Computed properties of WMoPd4 (P4/mmm)

The starting structure is a calculated one from the Alexandria database (agm005749852).

Method
Structure relaxed by PBEsol in our DFT code. Relaxed separately: the machine-learned potential PET-OMAD-S.

Computing times, on virtual CPUs of a shared AMD EPYC server
Method | k-points | One run
PBEsol (our DFT code) | 14×14×3 | 24 s on 1 CPU
r2SCAN (our DFT code) | 14×14×3 | 48 s on 1 CPU
HSE06 (our DFT code) | 11×11×3 | 35 s on 4 CPUs
HISS (our DFT code) | 11×11×3 | 55 s on 4 CPUs
PET-OMAD-S | n/a | under 1 s on 1 CPU
PBEsol+DMFT (w2dynamics) | 18×18×4 | not given
One run is the wall time to compute the 6-atom cell from scratch, at fixed geometry with those k-points, plus any analysis of its bands, orbitals and charges, which differs between methods. DMFT's k-points and times are for primitive cells, which can have fewer atoms, and one run covers its bands and all the iterations of its loop.

The plasma energy is the unscreened one, from the bands' slopes on the Fermi surface, which was sampled on a fine grid of its own, and not on the k-mesh. It is not the plasmon's energy, which is shifted by transitions between bands. Among metals that have been measured, Drude fits to optical data mostly come within 10% of such values for simple and noble metals. They are up to about 40% lower for transition metals and their compounds, and lower still for strongly correlated ones. The mean over directions is a root mean square. Spin-orbit coupling can matter with W: in tests on metals with 5d elements, it lowered the plasma energy by 5% typically and 17% at most. The product ρλ of resistivity and mean free path follows from the Fermi surface alone, which was sampled on a fine grid of its own, and not on the k-mesh. It assumes one mean free path λ for all electrons, and gives neither ρ nor λ by itself. The smaller it is, the less resistivity a thin film's or wire's surfaces add. As a guide to real films it is rough: among metals that have been measured, fits to resistivity against thickness match it for some, and are larger for most, at times tenfold. The mean over directions is a harmonic one, and can be far from the value in any one direction: here the values in the basal plane and along c differ by a factor of up to 1.9. Spin-orbit coupling can matter with W: in tests on W and Pt, it raised ρλ by 10 to 25%.

Properties
Method | Formation energy (eV/atom) | Volume per atom (Å³) | Drude plasma energy (mean over directions), in eV | Resistivity times mean free path, ρλ (mean over directions), in 10⁻¹⁶ Ω m²
PBEsol | −0.111 | 14.69 | 6.81 | 6.51
PET-OMAD-S | −0.091 | 14.76 | n/a | n/a

It has no band gap in PBEsol, and the states at the Fermi level are mainly Pd d and Mo d. It has none in HSE06 or HISS either. The force field EAM disagrees on the volume per atom, giving 15.94 Å³. Dynamical mean-field theory (PBEsol+DMFT in w2dynamics; U = 3.2 eV and J = 0.53 eV on Mo d; U = 5.1 eV and J = 0.7 eV on Pd d) describes the paramagnet at 600 K. Such results depend on U and J. The paramagnet is a Fermi liquid. It has a mass enhancement of 1.1 and no large unscreened d moment.

Stability
At 0 K, PBEsol finds an imaginary vibration in a supercell of 432 atoms, which may only come from too few k-points, though PBEsol in the program VASP finds no imaginary vibration at the zone centre.

Structure
The crystal is tetragonal (P4/mmm). Its primitive cell in JSON:
{"lattice_angstrom": [[2.7349, 0.0, 0.0], [0.0, 2.7349, 0.0], [0.0, 0.0, 11.7875]], "species": ["Mo", "Pd", "Pd", "Pd", "Pd", "W"], "fractional": [[0.5, 0.5, 0.5], [0.0, 0.0, 0.3376], [0.0, 0.0, 0.6624], [0.5, 0.5, 0.1629], [0.5, 0.5, 0.8371], [0.0, 0.0, 0.0]]}